Orthorhombic Lu2CoRu5B4 from first principles

This crystal was built from ErCo3B2 (P6/mmm) by replacing Er by Lu, then replacing 83.3% of the Co by Ru in an ordered pattern.

How was it computed?
We optimised the atoms and lattice with plane-wave PBEsol in VASP, keeping the symmetry. For comparison we relaxed it with the machine-learned potential MACE-MPA-0.

Computing times, on virtual CPUs of a shared server
Method | k-points | One run
PBEsol (VASP) | 7×7×5 | 1.8 min on 8 CPUs
r2SCAN (VASP) | 7×7×5 | 6 min on 16 CPUs
MACE-MPA-0 | n/a | under 1 s on 1 CPU
One run is the wall time to compute the 12-atom cell from scratch, at fixed geometry with those k-points, plus any analysis of its bands, orbitals and charges, which differs between methods.

The density of states is a broadened average over interpolated bands, and can be 20% or more from the value at the Fermi level itself. The properties listed below are for a state with no moment on Co.

Where are the atoms?
data_Lu2CoRu5B4
_symmetry_space_group_name_H-M 'Cmmm'
_symmetry_Int_Tables_number 65
_cell_length_a 5.436
_cell_length_b 9.142
_cell_length_c 5.952
_cell_angle_alpha 90
_cell_angle_beta 90
_cell_angle_gamma 90
loop_
_atom_site_label
_atom_site_fract_x
_atom_site_fract_y
_atom_site_fract_z
B1 0 0.335 0.2549
Ru1 0.25 0.25 0
Ru2 0.25 0.25 0.5
Ru3 0 0.5 0
Co1 0 0.5 0.5
Lu1 0 0 0.2507

What does the calculation predict?
Method | Formation energy (eV/atom) | Volume per atom (Å³) | Bulk modulus (GPa) | Density of states within 0.4 eV of E_F (states/eV per atom)
PBEsol | −0.474 | 12.32 | n/a | 0.64
MACE-MPA-0 | −0.492 | 12.76 | 207 | n/a

It has no band gap in PBEsol, and the states at the Fermi level are mainly Ru d.

What is known of its stability?
At 0 K, MACE-MPA-0 finds no imaginary vibration in a supercell of 24 atoms. Its PBEsol energy of mixing from LuCo3B2 and LuRu3B2 in the P6/mmm structure is +15 meV/atom.